Relaxed structures: Fe7Ni

In Fe7Ni, one Fe atom in 28 (site 2 of 3) was replaced by Mn, Ru or Pt. All runs used one cell of 32 atoms, in which the atoms and the lattice relaxed.

Mn substituting for Fe (site 2 of 3) in Fe7Ni (P4/mmm), 1 in 28, spin-polarized, relaxed in PBEsol (doubtful):
{"group": "I4/mmm", "cell": {"a": 9.769, "c": 6.909}, "sites": [["Fe", "2a", 0, 0, 0], ["Fe", "4c", 0, 0.5, 0], ["Fe", "8i", 0, 0.2504, 0], ["Fe", "8j", 0, 0.2507, 0.5], ["Fe", "16k", 0.1239, 0.3761, 0.25], ["Fe", "16m", 0.1245, 0.1245, 0.2493], ["Mn", "2b", 0, 0, 0.5], ["Ni", "8h", 0.2495, 0.2495, 0.5]]}

Ru substituting for Fe (site 2 of 3) in Fe7Ni (P4/mmm), 1 in 28, spin-polarized, relaxed in PBEsol (doubtful):
{"group": "I4/mmm", "cell": {"a": 9.792, "c": 6.928}, "sites": [["Fe", "2b", 0, 0, 0.5], ["Fe", "4c", 0, 0.5, 0], ["Fe", "8i", 0, 0.2532, 0], ["Fe", "8j", 0, 0.2515, 0.5], ["Fe", "16k", 0.1235, 0.3765, 0.25], ["Fe", "16m", 0.1259, 0.1259, 0.2545], ["Ni", "8h", 0.2489, 0.2489, 0], ["Ru", "2a", 0, 0, 0]]}

Pt substituting for Fe (site 2 of 3) in Fe7Ni (P4/mmm), 1 in 28, spin-polarized, relaxed in PBEsol (doubtful):
{"group": "I4/mmm", "cell": {"a": 9.836, "c": 6.937}, "sites": [["Fe", "2b", 0, 0, 0.5], ["Fe", "4c", 0, 0.5, 0], ["Fe", "8i", 0, 0.2561, 0], ["Fe", "8j", 0, 0.2526, 0.5], ["Fe", "16k", 0.1227, 0.3773, 0.25], ["Fe", "16m", 0.1281, 0.1281, 0.2568], ["Ni", "8h", 0.2487, 0.2487, 0], ["Pt", "2a", 0, 0, 0]]}
